Relaxed structures: HgCd2SSe2

In HgCd2SSe2, every Hg atom was replaced by Be, Mg or Pb. Each began in the structure of HgCd2SSe2, and the atoms and the lattice relaxed within its symmetry.

HgCd2SSe2 (Cm), relaxed in HSE06 (our DFT code):
{"group": "Cm", "cell": {"a": 14.229, "b": 4.293, "c": 6.065, "beta": 115.23}, "sites": [["Cd", "2a", 0.3387, 0, 0.3322], ["Cd", "2a", 0.4998, 0.5, 0.0143], ["Hg", "2a", 0.1616, 0.5, 0.6543], ["S", "2a", 0.4992, 0, 0.2458], ["Se", "2a", 0.1657, 0, 0.9187], ["Se", "2a", 0.335, 0.5, 0.5848]]}

HgCd2SSe2 (Cm), relaxed in PBEsol (our DFT code):
{"group": "Cm", "cell": {"a": 14.095, "b": 4.254, "c": 6.004, "beta": 115.19}, "sites": [["Cd", "2a", 0.3391, 0, 0.3324], ["Cd", "2a", 0.4997, 0.5, 0.0145], ["Hg", "2a", 0.1611, 0.5, 0.6534], ["S", "2a", 0.4989, 0, 0.2445], ["Se", "2a", 0.1658, 0, 0.9202], ["Se", "2a", 0.3353, 0.5, 0.5849]]}

HgCd2SSe2 (Cm), relaxed in r2SCAN (our DFT code):
{"group": "Cm", "cell": {"a": 14.217, "b": 4.291, "c": 6.056, "beta": 115.18}, "sites": [["Cd", "2a", 0.0002, 0, 0.9854], ["Cd", "2a", 0.1612, 0.5, 0.6676], ["Hg", "2a", 0.3387, 0, 0.3465], ["S", "2a", 0.0012, 0.5, 0.7556], ["Se", "2a", 0.1645, 0, 0.415], ["Se", "2a", 0.3342, 0.5, 0.0798]]}

HgCd2SSe2 (Cm), relaxed in LDA (CP2K):
{"group": "Cm", "cell": {"a": 14.004, "b": 4.225, "c": 5.968, "beta": 115.22}, "sites": [["Cd", "2a", 0.0001, 0, 0.0133], ["Cd", "2a", 0.3387, 0, 0.333], ["Hg", "2a", 0.1609, 0.5, 0.6532], ["S", "2a", 0.4992, 0, 0.2453], ["Se", "2a", 0.1662, 0, 0.9198], ["Se", "2a", 0.335, 0.5, 0.5855]]}

BeCd2SSe2 (Cm), relaxed in PBEsol (our DFT code):
{"group": "Cm", "cell": {"a": 13.192, "b": 3.962, "c": 5.767, "beta": 115.36}, "sites": [["Be", "2a", 0.3399, 0, 0.3285], ["Cd", "2a", 0.1674, 0.5, 0.6582], ["Cd", "2a", 0.4915, 0.5, 0.0031], ["S", "2a", 0.4825, 0, 0.2636], ["Se", "2a", 0.1831, 0, 0.9662], ["Se", "2a", 0.3357, 0.5, 0.5304]]}

BeCd2SSe2 (Cm), relaxed in r2SCAN (our DFT code):
{"group": "Cm", "cell": {"a": 13.299, "b": 3.992, "c": 5.821, "beta": 115.33}, "sites": [["Be", "2a", 0.3398, 0, 0.327], ["Cd", "2a", 0.1675, 0.5, 0.6586], ["Cd", "2a", 0.4914, 0.5, 0.0027], ["S", "2a", 0.4823, 0, 0.264], ["Se", "2a", 0.1832, 0, 0.9664], ["Se", "2a", 0.3357, 0.5, 0.5313]]}

MgCd2SSe2 (Cm), relaxed in PBEsol (our DFT code):
{"group": "Cm", "cell": {"a": 13.916, "b": 4.212, "c": 5.928, "beta": 115.1}, "sites": [["Cd", "2a", 0.1621, 0.5, 0.6547], ["Cd", "2a", 0.4986, 0.5, 0.0122], ["Mg", "2a", 0.3394, 0, 0.3333], ["S", "2a", 0.4968, 0, 0.2497], ["Se", "2a", 0.1688, 0, 0.9252], ["Se", "2a", 0.3344, 0.5, 0.5748]]}

MgCd2SSe2 (Cm), relaxed in r2SCAN (our DFT code):
{"group": "Cm", "cell": {"a": 13.998, "b": 4.237, "c": 5.971, "beta": 115.08}, "sites": [["Cd", "2a", 0.1625, 0.5, 0.6549], ["Cd", "2a", 0.4984, 0.5, 0.0117], ["Mg", "2a", 0.3391, 0, 0.3333], ["S", "2a", 0.4958, 0, 0.2506], ["Se", "2a", 0.1697, 0, 0.9272], ["Se", "2a", 0.3346, 0.5, 0.5722]]}

PbCd2SSe2 (Cm), relaxed in HSE06 (our DFT code):
{"group": "Cm", "cell": {"a": 14.743, "b": 4.318, "c": 6.261, "beta": 111.56}, "sites": [["Cd", "2a", 0.0067, 0, 0.9994], ["Cd", "2a", 0.1586, 0.5, 0.6657], ["Pb", "2a", 0.3396, 0, 0.3492], ["S", "2a", 0.0156, 0.5, 0.7936], ["Se", "2a", 0.1517, 0, 0.4099], ["Se", "2a", 0.3279, 0.5, 0.0323]]}

PbCd2SSe2 (Cm), relaxed in PBEsol (our DFT code):
{"group": "Cm", "cell": {"a": 14.621, "b": 4.276, "c": 6.182, "beta": 111.76}, "sites": [["Cd", "2a", 0.0061, 0, 0.9989], ["Cd", "2a", 0.1587, 0.5, 0.6657], ["Pb", "2a", 0.3403, 0, 0.3523], ["S", "2a", 0.0152, 0.5, 0.7923], ["Se", "2a", 0.1513, 0, 0.4097], ["Se", "2a", 0.3284, 0.5, 0.031]]}

PbCd2SSe2 (Cm), relaxed in LDA (CP2K):
{"group": "Cm", "cell": {"a": 13.77, "b": 4.23, "c": 6.306, "beta": 109.67}, "sites": [["Cd", "2a", 0.3416, 0, 0.3406], ["Cd", "2a", 0.4911, 0.5, 0.9911], ["Pb", "2a", 0.1526, 0.5, 0.6579], ["S", "2a", 0.4901, 0, 0.2011], ["Se", "2a", 0.1802, 0, 0.9673], ["Se", "2a", 0.3444, 0.5, 0.592]]}

PbCd2SSe2 (Cm), held on the lattice of HgCd2SSe2, relaxed in HSE06 (our DFT code):
{"group": "Cm", "cell": {"a": 14.231, "b": 4.293, "c": 6.067, "beta": 115.23}, "sites": [["Cd", "2a", 0.3434, 0, 0.3423], ["Cd", "2a", 0.4967, 0.5, 0.0146], ["Pb", "2a", 0.1606, 0.5, 0.6479], ["S", "2a", 0.4825, 0, 0.2031], ["Se", "2a", 0.1676, 0, 0.9606], ["Se", "2a", 0.3492, 0.5, 0.5815]]}

PbCd2SSe2 (Cm), held on the lattice of HgCd2SSe2, relaxed in PBEsol (our DFT code):
{"group": "Cm", "cell": {"a": 14.096, "b": 4.254, "c": 6.004, "beta": 115.19}, "sites": [["Cd", "2a", 0.3441, 0, 0.3455], ["Cd", "2a", 0.4982, 0.5, 0.016], ["Pb", "2a", 0.1591, 0.5, 0.6444], ["S", "2a", 0.4809, 0, 0.1986], ["Se", "2a", 0.1687, 0, 0.9618], ["Se", "2a", 0.349, 0.5, 0.5837]]}

PbCd2SSe2 (Cm), held on the lattice of HgCd2SSe2, relaxed in r2SCAN (our DFT code):
{"group": "Cm", "cell": {"a": 14.216, "b": 4.292, "c": 6.055, "beta": 115.19}, "sites": [["Cd", "2a", 0.0026, 0, 0.9842], ["Cd", "2a", 0.1565, 0.5, 0.6561], ["Pb", "2a", 0.34, 0, 0.3539], ["S", "2a", 0.0185, 0.5, 0.7995], ["Se", "2a", 0.1505, 0, 0.4175], ["Se", "2a", 0.332, 0.5, 0.0388]]}
